Relaxed structures: Mo2SSeTe2

Sheets with different numbers of (100) layers were taken from layered Mo2SSeTe2, stacked as in the bulk. Indices refer to the conventional cell of the ordered crystal (Cm). Each sheet stands free in vacuum, and its atoms and in-plane lattice relaxed.

Mo2SSeTe2 (Cm), relaxed in HSE06+D3 (VASP):
{"group": "Cm", "cell": {"a": 13.734, "b": 3.341, "c": 5.739, "beta": 93.23}, "sites": [["Mo", "2a", 0.498, 0.5, 0.9953], ["Mo", "2a", 0.4982, 0, 0.5039], ["S", "2a", 0.3932, 0.5, 0.652], ["Se", "2a", 0.1137, 0.5, 0.1827], ["Te", "2a", 0.1377, 0, 0.6838], ["Te", "2a", 0.3611, 0, 0.1483]]}

Mo2SSeTe2 (Cm), relaxed in rVV10 (our DFT code):
{"group": "Cm", "cell": {"a": 13.718, "b": 3.445, "c": 5.9, "beta": 92.48}, "sites": [["Mo", "2a", 0.4976, 0.5, 0.9944], ["Mo", "2a", 0.4982, 0, 0.5051], ["S", "2a", 0.3919, 0.5, 0.6552], ["Se", "2a", 0.1149, 0.5, 0.179], ["Te", "2a", 0.1415, 0, 0.6794], ["Te", "2a", 0.3579, 0, 0.153]]}

Mo2SSeTe2 (Cm), relaxed in r2SCAN+D3(BJ) (our DFT code):
{"group": "Cm", "cell": {"a": 13.655, "b": 3.384, "c": 5.809, "beta": 92.74}, "sites": [["Mo", "2a", 0.4978, 0.5, 0.9948], ["Mo", "2a", 0.4983, 0, 0.5045], ["S", "2a", 0.3928, 0.5, 0.6541], ["Se", "2a", 0.1138, 0.5, 0.1802], ["Te", "2a", 0.1394, 0, 0.681], ["Te", "2a", 0.3598, 0, 0.1515]]}

A sheet of Mo2SSeTe2 (Cm), 1 layer, relaxed in HSE06+D3 (VASP):
6
Lattice="5.7451 0 0 0 3.3393 0 0 0 16.8872" pbc="T T F"
Te 3.825 0 6.559
Se 0.96 1.67 6.871
Mo 5.723 0 8.465
Mo 2.892 1.67 8.463
S 3.829 0 9.904
Te 0.958 1.67 10.347

A sheet of Mo2SSeTe2 (Cm), 1 layer, relaxed in rVV10 (our DFT code):
6
Lattice="5.8966 0 0 0 3.4302 0 0 0 16.8872" pbc="T T F"
Te 3.924 0 6.515
Se 0.987 1.715 6.847
Mo 5.87 0 8.467
Mo 2.972 1.715 8.466
S 3.93 0 9.925
Te 0.984 1.715 10.389

A sheet of Mo2SSeTe2 (Cm), 1 layer, relaxed in r2SCAN+D3(BJ) (our DFT code):
6
Lattice="5.8185 0 0 0 3.3801 0 0 0 16.8872" pbc="T T F"
Te 3.873 0 6.549
Se 0.973 1.69 6.875
Mo 5.794 0 8.465
Mo 2.931 1.69 8.463
S 3.878 0 9.903
Te 0.971 1.69 10.354

A sheet of Mo2SSeTe2 (Cm), 2 layers, relaxed in HSE06+D3 (VASP):
12
Lattice="5.7406 0 0 0 3.3398 0 0 0 23.7443" pbc="T T F"
Te 3.864 0 6.53
Se 1.001 1.67 6.842
Mo 0.02 0 8.437
Mo 2.931 1.67 8.434
S 3.867 0 9.873
Te 0.999 1.67 10.319
Te 4.067 1.67 13.437
Se 1.207 0 13.765
Mo 3.141 0 15.349
Mo 0.221 1.67 15.352
S 4.073 1.67 16.792
Te 1.204 0 17.232

A sheet of Mo2SSeTe2 (Cm), 2 layers, relaxed in rVV10 (our DFT code):
12
Lattice="5.8961 0 0 0 3.4375 0 0 0 23.7443" pbc="T T F"
Te 4.023 0 6.51
Se 1.085 1.719 6.842
Mo 0.074 0 8.462
Mo 3.069 1.719 8.459
S 4.027 0 9.914
Te 1.081 1.719 10.387
Te 4.122 1.719 13.361
Se 1.184 0 13.727
Mo 3.176 0 15.327
Mo 0.165 1.719 15.334
S 4.125 1.719 16.787
Te 1.183 0 17.252

A sheet of Mo2SSeTe2 (Cm), 2 layers, relaxed in r2SCAN+D3(BJ) (our DFT code):
12
Lattice="5.8125 0 0 0 3.3819 0 0 0 23.7443" pbc="T T F"
Te 3.945 0 6.552
Se 1.048 1.691 6.878
Mo 0.053 0 8.47
Mo 3.003 1.691 8.465
S 3.949 0 9.903
Te 1.046 1.691 10.359
Te 4.084 1.691 13.391
Se 1.188 0 13.741
Mo 3.149 0 15.316
Mo 0.187 1.691 15.321
S 4.089 1.691 16.758
Te 1.186 0 17.207

A sheet of Mo2SSeTe2 (Cm), 3 layers, relaxed in HSE06+D3 (VASP):
18
Lattice="5.7393 0 0 0 3.3401 0 0 0 30.6014" pbc="T T F"
Te 3.867 0 6.531
Se 1.005 1.67 6.844
Mo 0.024 0 8.438
Mo 2.935 1.67 8.435
S 3.87 0 9.875
Te 1.003 1.67 10.319
Te 4.086 1.67 13.41
Se 1.226 0 13.738
Mo 3.159 0 15.32
Mo 0.241 1.67 15.325
S 4.09 1.67 16.76
Te 1.224 0 17.203
Te 4.372 0 20.293
Se 1.513 1.67 20.621
Mo 0.527 0 22.207
Mo 3.446 1.67 22.205
S 4.378 0 23.647
Te 1.509 1.67 24.087

A sheet of Mo2SSeTe2 (Cm), 3 layers, relaxed in rVV10 (our DFT code):
18
Lattice="5.8976 0 0 0 3.4395 0 0 0 30.6014" pbc="T T F"
Te 4.109 0 6.496
Se 1.171 1.72 6.828
Mo 0.16 0 8.447
Mo 3.156 1.72 8.444
S 4.115 0 9.9
Te 1.168 1.72 10.37
Te 4.204 1.72 13.357
Se 1.264 0 13.722
Mo 3.256 0 15.32
Mo 0.247 1.72 15.329
S 4.206 1.72 16.779
Te 1.264 0 17.248
Te 4.351 0 20.234
Se 1.413 1.72 20.599
Mo 0.393 0 22.205
Mo 3.406 1.72 22.199
S 4.354 0 23.659
Te 1.41 1.72 24.122

A sheet of Mo2SSeTe2 (Cm), 3 layers, relaxed in r2SCAN+D3(BJ) (our DFT code):
18
Lattice="5.8114 0 0 0 3.3825 0 0 0 30.6014" pbc="T T F"
Te 3.988 0 6.566
Se 1.091 1.691 6.892
Mo 0.096 0 8.483
Mo 3.046 1.691 8.479
S 3.992 0 9.917
Te 1.089 1.691 10.372
Te 4.138 1.691 13.394
Se 1.241 0 13.746
Mo 3.201 0 15.317
Mo 0.241 1.691 15.326
S 4.14 1.691 16.758
Te 1.241 0 17.211
Te 4.354 0 20.235
Se 1.459 1.691 20.585
Mo 0.457 0 22.165
Mo 3.42 1.691 22.16
S 4.359 0 23.601
Te 1.456 1.691 24.051

A sheet of Mo2SSeTe2 (Cm), 4 layers, relaxed in HSE06+D3 (VASP):
24
Lattice="5.739 0 0 0 3.3408 0 0 0 37.4585" pbc="T T F"
Te 3.814 0 6.576
Se 0.952 1.67 6.887
Mo 5.711 0 8.483
Mo 2.882 1.67 8.479
S 3.817 0 9.919
Te 0.951 1.67 10.364
Te 4.121 1.67 13.421
Se 1.262 0 13.749
Mo 3.195 0 15.332
Mo 0.276 1.67 15.335
S 4.126 1.67 16.772
Te 1.259 0 17.214
Te 4.398 0 20.253
Se 1.54 1.67 20.582
Mo 0.554 0 22.168
Mo 3.472 1.67 22.164
S 4.403 0 23.604
Te 1.537 1.67 24.047
Te 4.673 1.67 27.107
Se 1.815 0 27.435
Mo 3.748 0 29.02
Mo 0.828 1.67 29.021
S 4.679 1.67 30.462
Te 1.811 0 30.902

A sheet of Mo2SSeTe2 (Cm), 4 layers, relaxed in rVV10 (our DFT code):
24
Lattice="5.8988 0 0 0 3.4405 0 0 0 37.4585" pbc="T T F"
Te 3.969 0 6.502
Se 1.029 1.72 6.835
Mo 3.016 1.72 8.45
Mo 0.019 0 8.454
S 3.973 0 9.906
Te 1.029 1.72 10.376
Te 4.227 1.72 13.353
Se 1.29 0 13.717
Mo 3.283 0 15.316
Mo 0.271 1.72 15.325
S 4.232 1.72 16.775
Te 1.29 0 17.243
Te 4.512 0 20.218
Se 1.576 1.72 20.582
Mo 0.557 0 22.189
Mo 3.568 1.72 22.182
S 4.518 0 23.64
Te 1.575 1.72 24.108
Te 4.765 1.72 27.085
Se 1.829 0 27.45
Mo 3.822 0 29.051
Mo 0.809 1.72 29.055
S 4.771 1.72 30.51
Te 1.826 0 30.973

A sheet of Mo2SSeTe2 (Cm), 4 layers, relaxed in r2SCAN+D3(BJ) (our DFT code):
24
Lattice="5.8107 0 0 0 3.3824 0 0 0 37.4585" pbc="T T F"
Te 3.885 0 6.57
Se 0.987 1.691 6.897
Mo 5.804 0 8.488
Mo 2.943 1.691 8.482
S 3.888 0 9.921
Te 0.988 1.691 10.377
Te 4.17 1.691 13.403
Se 1.276 0 13.753
Mo 3.236 0 15.326
Mo 0.275 1.691 15.334
S 4.175 1.691 16.766
Te 1.276 0 17.219
Te 4.451 0 20.244
Se 1.557 1.691 20.595
Mo 0.556 0 22.175
Mo 3.516 1.691 22.168
S 4.455 0 23.607
Te 1.556 1.691 24.06
Te 4.711 1.691 27.086
Se 1.818 0 27.437
Mo 3.777 0 29.012
Mo 0.816 1.691 29.017
S 4.717 1.691 30.453
Te 1.815 0 30.903
